Computed properties of Ni2CuTe4S2 (Cm)

This crystal was modelled from Ni2CuSe6 (C2/m) by replacing Se by Te, then replacing 33.3% of the Te by S in an ordered pattern.

Method
Our DFT code relaxed the cell in r2SCAN+D3(BJ), with our DFT code's soft PAW datasets, plane waves to 500 eV, Gaussian smearing of 0.1 eV. That geometry also served for the hybrid HISS+SOC (our DFT code). A copy was also relaxed with the hybrid HSE06+D3(BJ) (our DFT code) and rVV10 (our DFT code).

Computing times, on virtual CPUs of a shared AMD EPYC server
Method | k-points | One run
r2SCAN+D3(BJ) (our DFT code) | 9×9×4 | 3.6 min on 1 CPU
r2SCAN+D3(BJ) (GPAW) | 9×9×4 | not given
rVV10 (our DFT code) | 9×9×4 | 2.4 min on 1 CPU
r2SCAN+rVV10 (our DFT code) | 9×9×4 | 86 s on 2 CPUs
HISS+SOC (our DFT code) | 9×9×4 | 11 min on 16 CPUs
HSE06+D3(BJ) (our DFT code) | 9×9×4 | 3.5 min on 8 CPUs
PBEsol+DMFT (w2dynamics) | 10×10×4 | not given
One run is the wall time to compute the 9-atom cell from scratch, at fixed geometry with those k-points, plus any analysis of its bands, orbitals and charges, which differs between methods. DMFT's k-points and times are for primitive cells, which can have fewer atoms, and one run covers its bands and all the iterations of its loop.

The properties listed below are for a state with no moment on Ni. The formation energy's elemental references include the S8 molecule. HSE06+D3(BJ) (our DFT code): In tests on layered crystals, this functional made a layer's own lattice about 1% too small, and put the layers about 3% too close. HSE06+D3(BJ) tends to make a metal's bands too wide and its moments too large, so a GGA is often nearer to measurement. HISS+SOC tends to make a metal's bands too wide and its moments too large, so a GGA is often nearer to measurement. HISS is a doubly range-separated hybrid on PBE, with exact exchange only at middle range. The density of states is a broadened average over interpolated bands, and can be 20% or more from the value at the Fermi level itself. The k-mesh alone can make changes of about 3% in the density of states, so its trend here is hardly resolved.

Structure
The crystal is monoclinic (Cm). Its primitive cell in POSCAR format:
Ni2CuTe4S2
1.0
-1.8545 5.9693 0.1003
1.8545 5.9693 0.1003
0 -0.6767 -8.132
Ni Cu Te S
2 1 4 2
Direct
0.3431 0.3431 0.6796
0.6666 0.6666 0.3205
0.0121 0.0121 0.9797
0.1438 0.1438 0.5316
0.8683 0.8683 0.4625
0.7949 0.7949 0.8705
0.4635 0.4635 0.2043
0.1848 0.1848 0.1497
0.5229 0.5229 0.8017

Properties
Method | Formation energy (eV/atom) | Volume per atom (Å³) | Density of states within 0.4 eV of E_F (states/eV per atom)
r2SCAN+D3(BJ) | −0.184 | 19.98 | 0.54
HSE06+D3(BJ) | −0.227 | 18.66 | 0.39
rVV10 | −0.147 | 21.40 | 0.62
HISS+SOC | n/a | n/a | 0.41

It has no band gap in r2SCAN+D3(BJ). It has none in HISS+SOC or HSE06+D3(BJ) either. Dynamical mean-field theory (PBEsol+DMFT in w2dynamics; U = 9.4 eV and J = 0.98 eV on Cu d; U = 8.5 eV and J = 0.93 eV on Ni d; a static U of 3 eV on S p and 2 eV on Te p) describes the paramagnet at 600 K. Such results depend on U and J, and some true Mott insulators stay metals. The paramagnet is a Fermi liquid. It has a mass enhancement of 1.1 and no large unscreened d moment.